Tetragonal BaSnN2 from first principles

The starting structure is a calculated one from the Alexandria database (agm002861178).

How was it computed?
r2SCAN: meta-GGA DFT (our DFT code), gave the structure
HSE06: hybrid DFT (our DFT code), at the r2SCAN geometry
PBEsol: plane-wave DFT (VASP), relaxed for itself
DD-r2SCANH+SOC: dielectric-dependent hybrid DFT (our DFT code), at the r2SCAN geometry

Computing times, on virtual CPUs of a shared AMD EPYC server
Method | k-points | One run
r2SCAN (our DFT code) | 6×6×6 | 40 s on 1 CPU
PBEsol (VASP) | 6×6×6 | not given
mBEEF (VASP) | 6×6×6 | not given
rSCAN (VASP) | 6×6×6 | not given
HSE06 (our DFT code) | 3×3×3 | 34 s on 1 CPU
DD-r2SCANH+SOC (our DFT code) | 3×3×3 | 3.8 min on 2 CPUs
RPA@r2SCAN (VASP) | n/a | not given
One run is the wall time to compute the 8-atom cell from scratch, at fixed geometry with those k-points, plus any analysis of its bands, orbitals and charges, which differs between methods. One run of DD-r2SCANH+SOC (our DFT code) leaves out the run for its permittivity. The RPA's time for a cell covers about twenty starts of its program, on the primitive cell and several k-meshes, which count as one run.

DD-r2SCANH is a dielectric-dependent global hybrid on r2SCAN, whose share of exact exchange is 1/ε∞. By the cell's electronic permittivity in r2SCAN, 1/ε∞ is 16.0%.

What does the calculation predict?
Band gap (eV): r2SCAN gives 1.92, HSE06 gives 2.52, PBEsol gives 1.47, DD-r2SCANH+SOC gives 2.91
Formation energy (eV/atom): r2SCAN gives −0.439, PBEsol gives −0.432
Volume per atom (Å³): r2SCAN gives 18.54, PBEsol gives 18.12
Mean static permittivity: r2SCAN gives 18.0, PBEsol gives 18.9
Bulk modulus (GPa): PBEsol gives 87
Harmonic-mean electron mass (m_e): r2SCAN gives 0.316, PBEsol gives 0.284
Harmonic-mean hole mass (m_e): r2SCAN gives 1.35, PBEsol gives 1.23
Mean electronic permittivity: r2SCAN gives 6.25, PBEsol gives 6.98

In r2SCAN the gap is nearly direct; the valence edge is mainly N p; the conduction edge is mainly Ba s, N s and N p.

What is known of its stability?
At 0 K, r2SCAN finds no imaginary vibration at the zone centre, though the machine-learned potential PET-OMAD-S finds it unstable, with imaginary vibration in a supercell of 64 atoms (down to 64i cm⁻¹). The RPA's numerical error is about 5 meV per atom in a crystal with a clear gap and 15 in one without, or at times three times that, so it doesn't resolve smaller differences. In RPA@r2SCAN (VASP), at the r2SCAN geometry, this crystal's formation energy from the elements is −0.414 eV/atom.

Where are the atoms?
The crystal is tetragonal, I-42d (No. 122), with a = 6.135 Å, c = 7.884 Å. Its sites are N 8d (0.336, 1/4, 0.125); Sn 4b (0, 0, 1/2); Ba 4a (0, 0, 0). Ba has 4 N at 2.75 Å; Sn has 4 N at 2.08 Å.